Relaxed structures: Hf2ZrSnS8

Hydrostatic pressure was applied to Hf2ZrSnS8. The atoms and the lattice relaxed at each pressure.

Hf2ZrSnS8 (P1), at 0.5 GPa, relaxed in r2SCAN+D3(BJ) (VASP):
24
Lattice="-6.647 1.8153 0.1321 0.0011 7.2651 0.0003 -0.7611 -1.8168 -11.0566" pbc="T T T"
Sn -7.399 3.633 -10.923
S -3.062 1.838 -9.862
S -3.056 5.427 -9.867
S -6.625 1.812 -9.321
S -6.644 5.45 -9.306
Zr -2.322 -0.003 -8.274
Hf -2.31 3.635 -8.258
S -4.519 3.65 -7.051
S -4.538 -0.018 -7.032
S -1.469 1.83 -6.689
S -1.486 5.434 -6.668
Zr -3.706 1.818 -5.458
Hf -3.706 5.446 -5.458
S -5.945 1.817 -4.222
S -5.927 5.447 -4.241
S -2.894 3.649 -3.867
S -2.891 7.246 -3.872
Hf -5.101 3.634 -2.662
Hf -5.1 7.262 -2.663
S -0.759 1.819 -1.613
S -0.756 5.447 -1.617
S -4.339 1.814 -1.084
S -4.346 5.449 -1.079
Sn -6.632 1.814 0.126

Hf2ZrSnS8 (P1), at 0.5 GPa, relaxed in rev-vdW-DF2 (VASP):
24
Lattice="-6.6209 1.8145 0.1548 0.0018 7.2645 0.0001 -0.72 -1.8165 -11.0355" pbc="T T T"
Sn -7.329 3.631 -10.878
S -3.057 1.835 -9.837
S -3.051 5.429 -9.842
S -6.558 1.811 -9.246
S -6.573 5.449 -9.233
Zr -2.311 -0.002 -8.248
Hf -2.294 3.634 -8.233
S -4.529 -0.016 -7.011
S -4.511 3.647 -7.028
S -1.427 1.826 -6.66
S -1.441 5.436 -6.643
Zr -3.67 1.817 -5.437
Hf -3.67 5.446 -5.436
S -5.919 1.817 -4.211
S -5.904 5.446 -4.227
S -2.832 3.646 -3.846
S -2.83 7.248 -3.85
Hf -5.049 3.633 -2.645
Hf -5.048 7.261 -2.646
S -0.762 1.819 -1.641
S -0.759 5.446 -1.643
S -4.277 1.813 -1.063
S -4.284 5.448 -1.059
Sn -6.605 1.814 0.15

Hf2ZrSnS8 (P1), at 1 GPa, relaxed in r2SCAN+D3(BJ) (VASP):
24
Lattice="-6.5946 1.8116 0.1523 0.0014 7.2512 0.0001 -0.7204 -1.813 -11.0122" pbc="T T T"
Sn -7.306 3.626 -10.858
S -3.019 1.834 -9.82
S -3.012 5.417 -9.825
S -6.528 1.808 -9.259
S -6.547 5.44 -9.244
Zr -2.274 -0.003 -8.234
Hf -2.262 3.628 -8.219
S -4.492 -0.018 -7
S -4.472 3.642 -7.019
S -1.422 1.827 -6.649
S -1.438 5.424 -6.63
Zr -3.659 1.814 -5.426
Hf -3.66 5.436 -5.426
S -5.899 1.814 -4.196
S -5.881 5.436 -4.215
S -2.847 3.642 -3.836
S -2.844 7.232 -3.84
Hf -5.055 3.627 -2.637
Hf -5.054 7.248 -2.638
S -0.762 1.816 -1.611
S -0.759 5.436 -1.615
S -4.29 1.81 -1.061
S -4.297 5.439 -1.056
Sn -6.581 1.81 0.146

Hf2ZrSnS8 (P1), at 1 GPa, relaxed in rev-vdW-DF2 (VASP):
24
Lattice="-6.5691 1.8106 0.1741 0.002 7.2495 0.0001 -0.6809 -1.8128 -10.9902" pbc="T T T"
Sn -7.239 3.623 -10.813
S -3.014 1.831 -9.794
S -3.008 5.418 -9.799
S -6.463 1.807 -9.184
S -6.478 5.437 -9.171
Zr -2.262 -0.002 -8.206
Hf -2.247 3.626 -8.192
S -4.483 -0.016 -6.978
S -4.465 3.639 -6.995
S -1.38 1.823 -6.619
S -1.393 5.425 -6.602
Zr -3.624 1.813 -5.404
Hf -3.624 5.434 -5.404
S -5.875 1.813 -4.187
S -5.859 5.435 -4.203
S -2.786 3.638 -3.814
S -2.785 7.233 -3.818
Hf -5.006 3.625 -2.622
Hf -5.005 7.246 -2.622
S -0.766 1.815 -1.639
S -0.763 5.435 -1.641
S -4.23 1.809 -1.042
S -4.236 5.436 -1.037
Sn -6.555 1.81 0.169

Hf2ZrSnS8 (P1), at 1.5 GPa, relaxed in r2SCAN+D3(BJ) (VASP):
24
Lattice="-6.5486 1.8083 0.1691 0.0014 7.2383 0.0001 -0.6864 -1.8099 -10.9723" pbc="T T T"
Sn -7.226 3.619 -10.801
S -2.981 1.831 -9.782
S -2.975 5.408 -9.787
S -6.445 1.805 -9.204
S -6.464 5.43 -9.189
Zr -2.232 -0.003 -8.198
Hf -2.222 3.621 -8.183
S -4.452 -0.018 -6.97
S -4.432 3.636 -6.989
S -1.38 1.823 -6.614
S -1.397 5.413 -6.595
Zr -3.619 1.811 -5.397
Hf -3.619 5.426 -5.397
S -5.86 1.81 -4.175
S -5.842 5.426 -4.193
S -2.806 3.635 -3.808
S -2.804 7.219 -3.813
Hf -5.016 3.62 -2.616
Hf -5.014 7.235 -2.617
S -0.765 1.813 -1.609
S -0.763 5.427 -1.613
S -4.248 1.807 -1.042
S -4.254 5.429 -1.037
Sn -6.535 1.807 0.163

Hf2ZrSnS8 (P1), at 1.5 GPa, relaxed in rev-vdW-DF2 (VASP):
24
Lattice="-6.5254 1.807 0.1893 0.0021 7.2354 0.0001 -0.6498 -1.8092 -10.9501" pbc="T T T"
Sn -7.165 3.616 -10.758
S -2.979 1.828 -9.757
S -2.974 5.408 -9.761
S -6.384 1.803 -9.131
S -6.399 5.427 -9.118
Zr -2.222 -0.002 -8.171
Hf -2.208 3.619 -8.157
S -4.446 -0.016 -6.95
S -4.428 3.632 -6.966
S -1.341 1.819 -6.584
S -1.355 5.414 -6.568
Zr -3.587 1.809 -5.377
Hf -3.586 5.424 -5.376
S -5.838 1.809 -4.166
S -5.822 5.424 -4.182
S -2.748 3.631 -3.787
S -2.747 7.218 -3.791
Hf -4.969 3.618 -2.602
Hf -4.968 7.232 -2.602
S -0.77 1.812 -1.637
S -0.767 5.425 -1.639
S -4.19 1.806 -1.024
S -4.196 5.426 -1.019
Sn -6.512 1.807 0.185
